Relaxed structures: ZrSiO4

In ZrSiO4, one Zr atom in 8 was replaced by Mg, Sn or Au. All runs used one cell of 48 atoms, in which the atoms and the lattice relaxed.

Mg substituting for Zr in ZrSiO4 (I41/a), 1 in 8, spin-polarized, relaxed in r2SCAN:
{"group": "I-4", "cell": {"a": 6.693, "c": 21.152}, "sites": [["Mg", "2c", 0, 0.5, 0.25], ["O", "8g", 0.0394, 0.7995, 0.5862], ["O", "8g", 0.0421, 0.3034, 0.8362], ["O", "8g", 0.0441, 0.8018, 0.0857], ["O", "8g", 0.0446, 0.2973, 0.3375], ["O", "8g", 0.0505, 0.7071, 0.4619], ["O", "8g", 0.0508, 0.7085, 0.9609], ["O", "8g", 0.0521, 0.2062, 0.2092], ["O", "8g", 0.0527, 0.2068, 0.7124], ["Si", "4e", 0, 0, 0.2481], ["Si", "4f", 0, 0.5, 0.501], ["Si", "8g", 0.2481, 0.7493, 0.6245], ["Zr", "2a", 0, 0, 0], ["Zr", "2b", 0, 0, 0.5], ["Zr", "2d", 0, 0.5, 0.75], ["Zr", "8g", 0.2445, 0.2554, 0.1254]]}

Mg substituting for Zr in ZrSiO4 (I41/a), 1 in 8, spin-polarized, relaxed in PBEsol:
{"group": "I-4", "cell": {"a": 6.689, "c": 21.006}, "sites": [["Mg", "2c", 0, 0.5, 0.25], ["O", "8g", 0.0382, 0.7988, 0.5855], ["O", "8g", 0.0407, 0.3036, 0.8358], ["O", "8g", 0.043, 0.8011, 0.085], ["O", "8g", 0.043, 0.296, 0.337], ["O", "8g", 0.0502, 0.7083, 0.4613], ["O", "8g", 0.0505, 0.7099, 0.9603], ["O", "8g", 0.0509, 0.207, 0.2085], ["O", "8g", 0.0521, 0.2082, 0.7118], ["Si", "4e", 0, 0, 0.2479], ["Si", "4f", 0, 0.5, 0.5011], ["Si", "8g", 0.2481, 0.7495, 0.6246], ["Zr", "2a", 0, 0, 0], ["Zr", "2b", 0, 0, 0.5], ["Zr", "2d", 0, 0.5, 0.75], ["Zr", "8g", 0.2445, 0.2552, 0.1256]]}

Mg substituting for Zr in ZrSiO4 (I41/a), 1 in 8, spin-polarized, relaxed in r2SCAN+D3(BJ):
{"group": "I-4", "cell": {"a": 6.679, "c": 21.067}, "sites": [["Mg", "2c", 0, 0.5, 0.25], ["O", "8g", 0.0396, 0.7996, 0.586], ["O", "8g", 0.042, 0.3034, 0.836], ["O", "8g", 0.0441, 0.8018, 0.0856], ["O", "8g", 0.0448, 0.2976, 0.3371], ["O", "8g", 0.0505, 0.7071, 0.4617], ["O", "8g", 0.0509, 0.7084, 0.9608], ["O", "8g", 0.0519, 0.2064, 0.2092], ["O", "8g", 0.0528, 0.2068, 0.7122], ["Si", "4e", 0, 0, 0.2482], ["Si", "4f", 0, 0.5, 0.501], ["Si", "8g", 0.2482, 0.7493, 0.6246], ["Zr", "2a", 0, 0, 0], ["Zr", "2b", 0, 0, 0.5], ["Zr", "2d", 0, 0.5, 0.75], ["Zr", "8g", 0.2445, 0.2555, 0.1254]]}

Mg substituting for Zr in ZrSiO4 (I41/a), 1 in 8, spin-polarized, relaxed in HSE06:
{"group": "I-4", "cell": {"a": 6.676, "c": 21.107}, "sites": [["Mg", "2c", 0, 0.5, 0.25], ["O", "8g", 0.0388, 0.7987, 0.5859], ["O", "8g", 0.0416, 0.3018, 0.8361], ["O", "8g", 0.0429, 0.8014, 0.0858], ["O", "8g", 0.044, 0.296, 0.3375], ["O", "8g", 0.0499, 0.7077, 0.4618], ["O", "8g", 0.0504, 0.7092, 0.961], ["O", "8g", 0.0521, 0.2057, 0.2094], ["O", "8g", 0.0532, 0.2084, 0.7124], ["Si", "4e", 0, 0, 0.2492], ["Si", "4f", 0, 0.5, 0.5011], ["Si", "8g", 0.2483, 0.7499, 0.6243], ["Zr", "2a", 0, 0, 0], ["Zr", "2b", 0, 0, 0.5], ["Zr", "2d", 0, 0.5, 0.75], ["Zr", "8g", 0.2436, 0.7453, 0.3752]]}

Sn substituting for Zr in ZrSiO4 (I41/a), 1 in 8, relaxed in r2SCAN:
{"group": "I-4", "cell": {"a": 6.688, "c": 21.118}, "sites": [["O", "8g", 0.0411, 0.3009, 0.3367], ["O", "8g", 0.0414, 0.801, 0.0864], ["O", "8g", 0.0415, 0.2989, 0.8361], ["O", "8g", 0.0428, 0.8003, 0.5865], ["O", "8g", 0.0503, 0.2084, 0.7111], ["O", "8g", 0.0507, 0.7082, 0.4615], ["O", "8g", 0.0507, 0.7079, 0.9614], ["O", "8g", 0.0508, 0.2105, 0.212], ["Si", "4e", 0, 0, 0.2505], ["Si", "4f", 0, 0.5, 0], ["Si", "8g", 0.2489, 0.7501, 0.1252], ["Sn", "2c", 0, 0.5, 0.25], ["Zr", "2a", 0, 0, 0], ["Zr", "2b", 0, 0, 0.5], ["Zr", "2d", 0, 0.5, 0.75], ["Zr", "8g", 0.2492, 0.2495, 0.6249]]}

Sn substituting for Zr in ZrSiO4 (I41/a), 1 in 8, relaxed in PBEsol:
{"group": "I-4", "cell": {"a": 6.686, "c": 20.996}, "sites": [["O", "8g", 0.0396, 0.2995, 0.3364], ["O", "8g", 0.0399, 0.8004, 0.0857], ["O", "8g", 0.0402, 0.2987, 0.8358], ["O", "8g", 0.0415, 0.7996, 0.5859], ["O", "8g", 0.05, 0.2098, 0.7107], ["O", "8g", 0.05, 0.7092, 0.9609], ["O", "8g", 0.0501, 0.7096, 0.461], ["O", "8g", 0.0505, 0.2108, 0.2111], ["Si", "4e", 0, 0, 0.2505], ["Si", "4f", 0, 0.5, 0], ["Si", "8g", 0.2489, 0.7503, 0.125], ["Sn", "2c", 0, 0.5, 0.25], ["Zr", "2a", 0, 0, 0], ["Zr", "2b", 0, 0, 0.5], ["Zr", "2d", 0, 0.5, 0.75], ["Zr", "8g", 0.249, 0.2499, 0.6247]]}

Sn substituting for Zr in ZrSiO4 (I41/a), 1 in 8, relaxed in r2SCAN+D3(BJ):
{"group": "I-4", "cell": {"a": 6.675, "c": 21.036}, "sites": [["O", "8g", 0.0411, 0.3011, 0.3365], ["O", "8g", 0.0414, 0.801, 0.0862], ["O", "8g", 0.0415, 0.2989, 0.836], ["O", "8g", 0.0429, 0.8004, 0.5863], ["O", "8g", 0.0503, 0.2084, 0.711], ["O", "8g", 0.0507, 0.7082, 0.4613], ["O", "8g", 0.0508, 0.7078, 0.9612], ["O", "8g", 0.0509, 0.2104, 0.2119], ["Si", "4e", 0, 0, 0.2505], ["Si", "4f", 0, 0.5, 0], ["Si", "8g", 0.2489, 0.7501, 0.1252], ["Sn", "2c", 0, 0.5, 0.25], ["Zr", "2a", 0, 0, 0], ["Zr", "2b", 0, 0, 0.5], ["Zr", "2d", 0, 0.5, 0.75], ["Zr", "8g", 0.2492, 0.2496, 0.6249]]}

Sn substituting for Zr in ZrSiO4 (I41/a), 1 in 8, relaxed in HSE06:
{"group": "I-4", "cell": {"a": 6.673, "c": 21.044}, "sites": [["O", "8g", 0.0407, 0.3005, 0.3367], ["O", "8g", 0.041, 0.801, 0.0863], ["O", "8g", 0.041, 0.2988, 0.8361], ["O", "8g", 0.0423, 0.8002, 0.5863], ["O", "8g", 0.0503, 0.2089, 0.7111], ["O", "8g", 0.0506, 0.2111, 0.2121], ["O", "8g", 0.0507, 0.7083, 0.9613], ["O", "8g", 0.0507, 0.7086, 0.4614], ["Si", "4e", 0, 0, 0.2506], ["Si", "4f", 0, 0.5, 0.5], ["Si", "8g", 0.2491, 0.7502, 0.1251], ["Sn", "2c", 0, 0.5, 0.25], ["Zr", "2a", 0, 0, 0], ["Zr", "2b", 0, 0, 0.5], ["Zr", "2d", 0, 0.5, 0.75], ["Zr", "8g", 0.2493, 0.2495, 0.6248]]}

Au substituting for Zr in ZrSiO4 (I41/a), 1 in 8, spin-polarized, relaxed in r2SCAN:
48
Lattice="-4.7486 -4.7144 0 -4.7495 4.7153 0 4.7491 -0.0004 -10.6726" pbc="T T T"
Zr -0.002 -4.64 -10.671
Zr 0.003 -0.066 -10.671
O -1.237 -3.183 -9.951
O 1.238 -1.523 -9.951
O -1.14 1.6 -9.862
O 1.139 3.124 -9.862
O -1.139 -0.76 -8.834
O -3.61 0.769 -8.834
O 1.12 0.761 -8.835
O -1.12 3.963 -8.835
Si 2.375 0.004 -8.125
Si -2.374 0.005 -8.02
Zr 0 2.362 -8.035
Au 0 -2.353 -7.644
O -1.646 -3.491 -7.206
O -3.12 -1.217 -7.18
O 1.646 -1.215 -7.206
O -1.629 1.227 -7.18
O -5.516 -1.223 -6.157
O 0.767 1.233 -6.157
O -0.787 -1.155 -6.076
O -3.962 1.164 -6.076
Zr -2.41 -2.334 -5.31
Si -4.795 -0.033 -5.288
Si 0.047 0.042 -5.288
Zr -2.338 2.343 -5.31
O -3.537 -0.741 -4.503
O 1.259 -0.749 -4.529
O -6.008 0.758 -4.529
O -1.211 0.75 -4.503
O -3.542 -3.106 -3.517
O -5.956 -1.599 -3.517
O -1.231 -1.611 -3.491
O -3.518 1.62 -3.491
Si -4.749 -2.352 -2.677
Si -4.749 2.362 -2.661
Zr -7.123 0.005 -2.649
Zr -2.374 0.005 -2.633
O -3.998 -1.137 -1.875
O -5.509 1.128 -1.877
O -0.751 1.147 -1.875
O -3.989 3.596 -1.877
O -6.389 -1.148 -0.85
O -1.565 -1.141 -0.87
O -7.857 1.158 -0.85
O -3.184 1.15 -0.87
Si -7.085 2.373 -0.031
Si -2.413 2.351 -0.031

Au substituting for Zr in ZrSiO4 (I41/a), 1 in 8, spin-polarized, relaxed in PBEsol:
48
Lattice="-4.7461 -4.707 0 -4.7521 4.713 0 4.7491 -0.003 -10.5897" pbc="T T T"
O -1.247 -3.2 -9.853
O 1.25 -1.5 -9.853
O -1.138 1.585 -9.774
O 1.135 3.134 -9.774
O -1.133 -0.772 -8.778
O -3.616 0.784 -8.778
O 1.106 0.772 -8.78
O -1.108 3.947 -8.78
Si 2.375 0.003 -8.084
Si -2.374 0.006 -7.964
Zr -0.001 2.36 -7.965
Au 0.002 -2.35 -7.585
O -1.64 -3.487 -7.144
O -3.125 -1.22 -7.116
O 1.644 -1.214 -7.144
O -1.624 1.232 -7.116
O 0.773 1.239 -6.12
O -0.776 3.48 -6.12
O -0.797 -1.145 -6.035
O -3.952 1.157 -6.035
Zr -2.404 -2.329 -5.275
Zr -2.345 2.341 -5.275
Si -4.799 -0.037 -5.239
Si 0.05 0.049 -5.239
O -3.53 -0.748 -4.454
O -6.015 0.769 -4.482
O -1.219 0.76 -4.454
O -3.486 3.956 -4.482
O -3.541 -3.114 -3.503
O -5.954 -1.581 -3.503
O -1.233 -1.602 -3.473
O -3.516 1.614 -3.473
Si -4.747 -2.347 -2.656
Zr -7.124 0.009 -2.631
Zr -2.374 0.006 -2.617
Si -4.75 2.363 -2.634
O -3.987 -1.13 -1.848
O -5.518 1.124 -1.848
O -0.762 1.142 -1.848
O -3.982 3.602 -1.848
O -6.377 -1.142 -0.854
O -1.554 -1.14 -0.876
O -7.87 1.16 -0.854
O -3.195 1.152 -0.876
Zr -4.75 -4.637 -0.001
Zr -4.745 -0.058 -0.001
Si -7.086 2.373 -0.027
Si -2.415 2.352 -0.027

Au substituting for Zr in ZrSiO4 (I41/a), 1 in 8, spin-polarized, relaxed in r2SCAN+D3(BJ):
48
Lattice="-4.7388 -4.7044 0 -4.7405 4.706 0 4.7397 -0.0008 -10.6272" pbc="T T T"
Zr -0.001 -4.631 -10.625
Zr 0.003 -0.065 -10.625
O -1.235 -3.176 -9.901
O 1.236 -1.52 -9.901
O -1.138 1.596 -9.816
O 1.138 3.119 -9.816
O -1.136 -0.76 -8.798
O -3.604 0.77 -8.798
O 1.116 0.76 -8.802
O -1.117 3.954 -8.802
Si 2.37 0.004 -8.094
Si -2.37 0.005 -7.987
Zr 0 2.357 -8
Au 0.001 -2.348 -7.616
O -1.642 -3.484 -7.175
O 1.643 -1.212 -7.175
O -3.113 -1.214 -7.146
O -1.626 1.224 -7.146
O -5.504 -1.22 -6.135
O -0.785 -1.151 -6.054
O -3.954 1.161 -6.054
O 0.765 1.23 -6.135
Zr -2.404 -2.329 -5.289
Si -4.786 -0.033 -5.266
Si 0.046 0.043 -5.266
Zr -2.335 2.339 -5.289
O -3.529 -0.739 -4.48
O 1.257 -0.747 -4.507
O -1.21 0.749 -4.48
O -5.996 0.756 -4.507
O -3.535 -3.1 -3.506
O -5.943 -1.595 -3.506
O -1.228 -1.608 -3.48
O -3.511 1.618 -3.48
Si -4.739 -2.347 -2.666
Zr -7.109 0.006 -2.639
Zr -2.37 0.005 -2.624
Si -4.74 2.358 -2.648
O -3.99 -1.135 -1.863
O -5.497 1.126 -1.865
O -0.75 1.145 -1.863
O -3.982 3.59 -1.865
O -1.563 -1.139 -0.868
O -3.177 1.149 -0.868
O -6.376 -1.145 -0.849
O -7.842 1.157 -0.849
Si -2.408 2.347 -0.029
Si -7.072 2.369 -0.029

Au substituting for Zr in ZrSiO4 (I41/a), 1 in 8, spin-polarized, relaxed in HSE06:
48
Lattice="-4.7359 -4.698 0 -4.7388 4.7009 0 4.7374 -0.0015 -10.6377" pbc="T T T"
Zr 0 -4.624 -10.634
Zr 0.002 -0.066 -10.634
O -1.24 -3.184 -9.923
O 1.241 -1.507 -9.923
O -1.138 1.588 -9.826
O 1.137 3.121 -9.826
O -1.127 -0.776 -8.789
O -3.61 0.786 -8.789
O 1.115 0.766 -8.808
O -1.116 3.943 -8.808
Si 2.369 0.004 -8.108
Si -2.369 0.005 -7.995
Zr -0.001 2.354 -8.008
Au 0.001 -2.345 -7.601
O -1.626 -3.472 -7.195
O -3.118 -1.212 -7.152
O 1.628 -1.219 -7.195
O -1.619 1.222 -7.152
O -5.507 -1.216 -6.138
O -0.782 -1.162 -6.06
O -3.955 1.172 -6.06
O 0.77 1.227 -6.138
Zr -2.411 -2.326 -5.29
Si -4.783 -0.031 -5.269
Si 0.046 0.041 -5.269
Zr -2.326 2.336 -5.29
O -3.527 -0.739 -4.487
O -1.21 0.75 -4.487
O -5.996 0.761 -4.516
O -3.48 3.95 -4.516
O -3.531 -3.099 -3.508
O -5.942 -1.589 -3.508
O -1.229 -1.602 -3.482
O -3.508 1.613 -3.482
Si -4.736 -2.344 -2.669
Si -4.738 2.356 -2.652
Zr -7.106 0.007 -2.639
Zr -2.369 0.005 -2.624
O -3.985 -1.131 -1.869
O -5.501 1.124 -1.871
O -0.752 1.142 -1.869
O -3.975 3.587 -1.871
O -1.554 -1.136 -0.871
O -3.183 1.146 -0.871
O -6.37 -1.141 -0.847
O -7.841 1.154 -0.847
Si -2.412 2.343 -0.032
Si -7.064 2.368 -0.032
